Relaxed structures: TlGaF6

In TlGaF6, every Ga atom was replaced by Al, Sc or In. Each began in the structure of TlGaF6, and the atoms and the lattice relaxed within its symmetry.

TlGaF6 (R-3), relaxed in vdW-DF-cx (SIESTA):
{"group": "R-3", "cell": {"a": 5.111, "c": 14.242}, "sites": [["F", "18f", 0.0137, 0.3153, 0.4221], ["Ga", "3b", 0, 0, 0.5], ["Tl", "3a", 0, 0, 0]]}

TlAlF6 (R-3), relaxed in PBEsol (GPAW):
{"group": "R-3", "cell": {"a": 5.097, "c": 13.815}, "sites": [["Al", "3b", 0, 0, 0.5], ["F", "18f", 0.0116, 0.7135, 0.5761], ["Tl", "3a", 0, 0, 0]]}

TlAlF6 (R-3), relaxed in HSE06 (VASP):
{"group": "R-3", "cell": {"a": 5.233, "c": 13.739}, "sites": [["Al", "3b", 0, 0, 0.5], ["F", "18f", 0.0341, 0.6297, 0.2427], ["Tl", "3a", 0, 0, 0]]}

TlAlF6 (R-3), relaxed in vdW-DF-cx (SIESTA):
{"group": "R-3", "cell": {"a": 4.992, "c": 13.928}, "sites": [["Al", "3b", 0, 0, 0.5], ["F", "18f", 0.0178, 0.3103, 0.4242], ["Tl", "3a", 0, 0, 0]]}

TlScF6 (R-3), relaxed in r2SCAN (VASP):
{"group": "R-3", "cell": {"a": 5.299, "c": 14.837}, "sites": [["F", "18f", 0.0129, 0.6435, 0.2468], ["Sc", "3b", 0, 0, 0.5], ["Tl", "3a", 0, 0, 0]]}

TlScF6 (R-3), relaxed in PBEsol (GPAW):
{"group": "R-3", "cell": {"a": 5.521, "c": 14.518}, "sites": [["F", "18f", 0.0129, 0.6135, 0.2468], ["Sc", "3b", 0, 0, 0.5], ["Tl", "3a", 0, 0, 0]]}

TlScF6 (R-3), relaxed in HSE06 (VASP) (doubtful: it relaxed to a cell whose proportions differ from the given one's by over 8%):
{"group": "R-3", "cell": {"a": 5.742, "c": 14.477}, "sites": [["F", "18f", 0.0113, 0.5761, 0.2473], ["Sc", "3b", 0, 0, 0.5], ["Tl", "3a", 0, 0, 0]]}

TlInF6 (R-3), relaxed in HSE06 (VASP) (doubtful: it relaxed to a cell whose proportions differ from the given one's by over 8%):
{"group": "R-3", "cell": {"a": 5.605, "c": 14.76}, "sites": [["F", "18f", 0.0069, 0.3953, 0.2484], ["In", "3b", 0, 0, 0.5], ["Tl", "3a", 0, 0, 0]]}

TlInF6 (R-3), held on the lattice of TlGaF6, relaxed in r2SCAN (VASP):
{"group": "R-3", "cell": {"a": 5.088, "c": 14.199}, "sites": [["F", "18f", 0.0107, 0.3207, 0.2487], ["In", "3b", 0, 0, 0.5], ["Tl", "3a", 0, 0, 0]]}

TlInF6 (R-3), held on the lattice of TlGaF6, relaxed in PBEsol (GPAW):
{"group": "R-3", "cell": {"a": 5.148, "c": 14.192}, "sites": [["F", "18f", 0.0063, 0.3498, 0.9153], ["In", "3b", 0, 0, 0.5], ["Tl", "3a", 0, 0, 0]]}

TlInF6 (R-3), held on the lattice of TlGaF6, relaxed in HSE06 (VASP):
{"group": "R-3", "cell": {"a": 5.31, "c": 14.078}, "sites": [["F", "18f", 0.0026, 0.3242, 0.5821], ["In", "3b", 0, 0, 0.5], ["Tl", "3a", 0, 0, 0]]}
